Pt3Cd3AlAs (Pmm2)

The starting structure is that of Ag3Sn (Pmmn), with Sn replaced by equal parts of Al and As and Ag replaced by equal parts of Pt and Cd in one ordered arrangement.

The geometry is from PBEsol (VASP, 450 eV cutoff) under symmetry constraints. Values from the machine-learned potential SevenNet-0 follow a separate relaxation.

Computing times, on virtual CPUs of a shared server
Method | k-points | One run
PBEsol (VASP) | 10×4×8 | 3 min on 1 CPU
r2SCAN+rVV10 (VASP) | 10×4×8 | 5.8 min on 6 CPUs
SevenNet-0 | n/a | under 1 s on 1 CPU
One run is the wall time to compute the 8-atom cell from scratch, at fixed geometry with those k-points, plus any analysis of its bands, orbitals and charges, which differs between methods.

A machine-learned potential finds that this structure, once disturbed, distorts and gains at least 101 meV per atom. The density of states is a broadened average over interpolated bands, and can be 20% or more from the value at the Fermi level itself.

data_Pt3Cd3AlAs
_symmetry_space_group_name_H-M 'Pmm2'
_symmetry_Int_Tables_number 25
_cell_length_a 3.638
_cell_length_b 8.619
_cell_length_c 4.329
_cell_angle_alpha 90
_cell_angle_beta 90
_cell_angle_gamma 90
loop_
_atom_site_label
_atom_site_fract_x
_atom_site_fract_y
_atom_site_fract_z
Al1 0 0 0.2199
As1 0.5 0.5 0.8692
Cd1 0 0.5 0.3326
Cd2 0 0.2423 0.7235
Pt1 0.5 0 0.7039
Pt2 0.5 0.2197 0.2137

Method | Formation energy (eV/atom) | Volume per atom (Å³) | Density of states at E_F (states/eV per atom)
PBEsol | −0.325 | 16.97 | 0.28
SevenNet-0 | −0.340 | 18.10 | n/a

It has no band gap in PBEsol.

At 0 K, SevenNet-0 finds it unstable, with imaginary vibration at the zone centre (down to 47i cm⁻¹).